Relaxed structures: W5Ag

In W5Ag, every Ag atom was replaced by Al, Cu or Ru. Each began in the structure of W5Ag, and the atoms and the lattice relaxed within its symmetry.

W5Al (Cmmm), relaxed in r2SCAN:
{"group": "Cmmm", "cell": {"a": 4.474, "b": 9.379, "c": 4.496}, "sites": [["Al", "2a", 0, 0, 0], ["W", "2c", 0, 0.5, 0.5], ["W", "4i", 0, 0.326, 0], ["W", "4j", 0, 0.1692, 0.5]]}

W5Al (Cmmm), relaxed in PBEsol:
{"group": "Cmmm", "cell": {"a": 4.45, "b": 9.366, "c": 4.465}, "sites": [["Al", "2a", 0, 0, 0], ["W", "2c", 0, 0.5, 0.5], ["W", "4i", 0, 0.3267, 0], ["W", "4j", 0, 0.1695, 0.5]]}

W5Cu (Cmmm), relaxed in PBEsol:
{"group": "Cmmm", "cell": {"a": 4.488, "b": 9.1, "c": 4.475}, "sites": [["Cu", "2a", 0, 0, 0], ["W", "2c", 0, 0.5, 0.5], ["W", "4i", 0, 0.3291, 0], ["W", "4j", 0, 0.166, 0.5]]}

W5Ru (Cmmm), relaxed in PBEsol:
{"group": "Cmmm", "cell": {"a": 4.439, "b": 9.391, "c": 4.431}, "sites": [["Ru", "2a", 0, 0, 0], ["W", "2c", 0, 0.5, 0.5], ["W", "4i", 0, 0.3307, 0], ["W", "4j", 0, 0.1686, 0.5]]}

W5Cu (Cmmm), held on the lattice of W5Ag, relaxed in r2SCAN:
{"group": "Cmmm", "cell": {"a": 4.552, "b": 9.33, "c": 4.571}, "sites": [["Cu", "2a", 0, 0, 0], ["W", "2c", 0, 0.5, 0.5], ["W", "4i", 0, 0.328, 0], ["W", "4j", 0, 0.1669, 0.5]]}

W5Cu (Cmmm), held on the lattice of W5Ag, relaxed in PBEsol:
{"group": "Cmmm", "cell": {"a": 4.535, "b": 9.287, "c": 4.539}, "sites": [["Cu", "2a", 0, 0, 0], ["W", "2c", 0, 0.5, 0.5], ["W", "4i", 0, 0.3283, 0], ["W", "4j", 0, 0.1668, 0.5]]}
